Relaxed structures: SnGeSe4

A uniaxial stress strained SnGeSe4 along [100]. Positive strain is tensile. Indices refer to the conventional cell of the ordered crystal (C2). On the tetragonal axes of the simpler crystal in which Sn and Ge aren't told apart, [100] is of the type <110>. The atoms and the rest of the lattice relaxed, so that the only stress is the imposed one.

SnGeSe4 (C2), relaxed in HSE06 (our DFT code):
{"group": "C2", "cell": {"a": 8.671, "b": 9.901, "c": 6.132, "beta": 134.99}, "sites": [["Ge", "2a", 0, 0, 0], ["Se", "4c", 0.23, 0.1217, 0.9913], ["Se", "4c", 0.2387, 0.8784, 0.4686], ["Sn", "2b", 0, 0.75, 0.5]]}

SnGeSe4 (C2), relaxed in r2SCANh (our DFT code):
{"group": "C2", "cell": {"a": 8.54, "b": 9.932, "c": 6.04, "beta": 134.99}, "sites": [["Ge", "2a", 0, 0, 0], ["Se", "4c", 0.229, 0.8783, 0.4735], ["Se", "4c", 0.2446, 0.1217, 0.0155], ["Sn", "2b", 0, 0.25, 0.5]]}

SnGeSe4 (C2), relaxed in vdW-DF2 (SIESTA) (doubtful: it relaxed to a cell whose proportions differ from the given one's by over 8%):
{"group": "C2", "cell": {"a": 8.448, "b": 10.95, "c": 5.974, "beta": 134.94}, "sites": [["Ge", "2a", 0, 0, 0], ["Se", "4c", 0.2266, 0.1219, 0.4938], ["Se", "4c", 0.233, 0.3781, 0.96], ["Sn", "2b", 0, 0.75, 0.5]]}

SnGeSe4 (C2), -1% uniaxial strain along [100], relaxed in HSE06 (our DFT code):
{"group": "C2", "cell": {"a": 8.584, "b": 9.965, "c": 6.095, "beta": 134.75}, "sites": [["Ge", "2a", 0, 0.0003, 0], ["Se", "4c", 0.2287, 0.1214, 0.4691], ["Se", "4c", 0.2406, 0.8783, 0.0093], ["Sn", "2b", 0, 0.7504, 0.5]]}

SnGeSe4 (C2), -2% uniaxial strain along [100], relaxed in HSE06 (our DFT code):
{"group": "C2", "cell": {"a": 8.497, "b": 10.029, "c": 6.057, "beta": 134.5}, "sites": [["Ge", "2a", 0, 0.0006, 0], ["Se", "4c", 0.2273, 0.1212, 0.4696], ["Se", "4c", 0.2424, 0.8782, 0.0099], ["Sn", "2b", 0, 0.7508, 0.5]]}

SnGeSe4 (C2), -2% uniaxial strain along [100], relaxed in PBEsol (our DFT code):
{"group": "C2", "cell": {"a": 8.096, "b": 10.245, "c": 5.755, "beta": 134.68}, "sites": [["Ge", "2a", 0, 0.0004, 0], ["Se", "4c", 0.2247, 0.1221, 0.4911], ["Se", "4c", 0.2335, 0.3775, 0.9617], ["Sn", "2b", 0, 0.7505, 0.5]]}

SnGeSe4 (C2), -2% uniaxial strain along [100], relaxed in r2SCAN (our DFT code):
{"group": "C2", "cell": {"a": 8.388, "b": 10.101, "c": 5.973, "beta": 134.57}, "sites": [["Ge", "2a", 0, 0.0005, 0], ["Se", "4c", 0.2265, 0.1213, 0.4759], ["Se", "4c", 0.2495, 0.8782, 0.0186], ["Sn", "2b", 0, 0.7507, 0.5]]}

SnGeSe4 (C2), -2% uniaxial strain along [100], relaxed in r2SCANh (our DFT code):
{"group": "C2", "cell": {"a": 8.372, "b": 10.077, "c": 5.963, "beta": 134.57}, "sites": [["Ge", "2a", 0, 0.0005, 0], ["Se", "4c", 0.2267, 0.1213, 0.475], ["Se", "4c", 0.2484, 0.8781, 0.0173], ["Sn", "2b", 0, 0.7507, 0.5]]}

SnGeSe4 (C2), -3% uniaxial strain along [100], relaxed in HSE06 (our DFT code):
{"group": "C2", "cell": {"a": 8.41, "b": 10.092, "c": 6.021, "beta": 134.26}, "sites": [["Ge", "2a", 0, 0.0008, 0], ["Se", "4c", 0.2259, 0.1209, 0.47], ["Se", "4c", 0.2443, 0.8781, 0.0106], ["Sn", "2b", 0, 0.7511, 0.5]]}

SnGeSe4 (C2), -3% uniaxial strain along [100], relaxed in PBEsol (our DFT code):
{"group": "C2", "cell": {"a": 8.013, "b": 10.327, "c": 5.714, "beta": 134.51}, "sites": [["Ge", "2a", 0, 0.0005, 0], ["Se", "4c", 0.2236, 0.1219, 0.4921], ["Se", "4c", 0.2313, 0.3775, 0.9602], ["Sn", "2b", 0, 0.7508, 0.5]]}

SnGeSe4 (C2), -3% uniaxial strain along [100], relaxed in r2SCAN (our DFT code):
{"group": "C2", "cell": {"a": 8.303, "b": 10.175, "c": 5.936, "beta": 134.36}, "sites": [["Ge", "2a", 0, 0.0007, 0], ["Se", "4c", 0.2253, 0.121, 0.4764], ["Se", "4c", 0.2486, 0.3781, 0.9805], ["Sn", "2b", 0, 0.7511, 0.5]]}

SnGeSe4 (C2), -3% uniaxial strain along [100], relaxed in r2SCANh (our DFT code):
{"group": "C2", "cell": {"a": 8.286, "b": 10.152, "c": 5.923, "beta": 134.35}, "sites": [["Ge", "2a", 0, 0.0008, 0], ["Se", "4c", 0.2256, 0.121, 0.4757], ["Se", "4c", 0.2496, 0.3781, 0.9818], ["Sn", "2b", 0, 0.751, 0.5]]}

SnGeSe4 (C2), -3% uniaxial strain along [100], relaxed in vdW-DF2 (SIESTA):
{"group": "C2", "cell": {"a": 8.199, "b": 11.158, "c": 5.873, "beta": 134.24}, "sites": [["Ge", "2a", 0, 0.0007, 0], ["Se", "4c", 0.2229, 0.1212, 0.4948], ["Se", "4c", 0.2277, 0.378, 0.9587], ["Sn", "2b", 0, 0.751, 0.5]]}

SnGeSe4 (C2), -3% uniaxial strain along [100], other dimensions held, relaxed in HSE06 (our DFT code):
{"group": "C2", "cell": {"a": 8.41, "b": 9.902, "c": 6.04, "beta": 134.13}, "sites": [["Ge", "2a", 0, 0.999, 0], ["Se", "4c", 0.234, 0.1224, 0.9886], ["Se", "4c", 0.245, 0.8789, 0.4698], ["Sn", "2b", 0, 0.7485, 0.5]]}

SnGeSe4 (C2), -3% uniaxial strain along [100], other dimensions held, relaxed in PBEsol (our DFT code):
{"group": "C2", "cell": {"a": 8.014, "b": 10.064, "c": 5.751, "beta": 134.15}, "sites": [["Ge", "2a", 0, 0.9989, 0], ["Se", "4c", 0.2305, 0.1232, 0.9613], ["Se", "4c", 0.2314, 0.3781, 0.5099], ["Sn", "2b", 0, 0.7484, 0.5]]}

SnGeSe4 (C2), -3% uniaxial strain along [100], other dimensions held, relaxed in r2SCAN (our DFT code):
{"group": "C2", "cell": {"a": 8.303, "b": 9.952, "c": 5.961, "beta": 134.11}, "sites": [["Ge", "2a", 0, 0.0011, 0], ["Se", "4c", 0.2237, 0.1212, 0.4753], ["Se", "4c", 0.2479, 0.3775, 0.9805], ["Sn", "2b", 0, 0.7516, 0.5]]}

SnGeSe4 (C2), -3% uniaxial strain along [100], other dimensions held, relaxed in r2SCANh (our DFT code):
{"group": "C2", "cell": {"a": 8.286, "b": 9.93, "c": 5.951, "beta": 134.13}, "sites": [["Ge", "2a", 0, 0.9989, 0], ["Se", "4c", 0.233, 0.1225, 0.9818], ["Se", "4c", 0.2493, 0.3789, 0.5253], ["Sn", "2b", 0, 0.7484, 0.5]]}
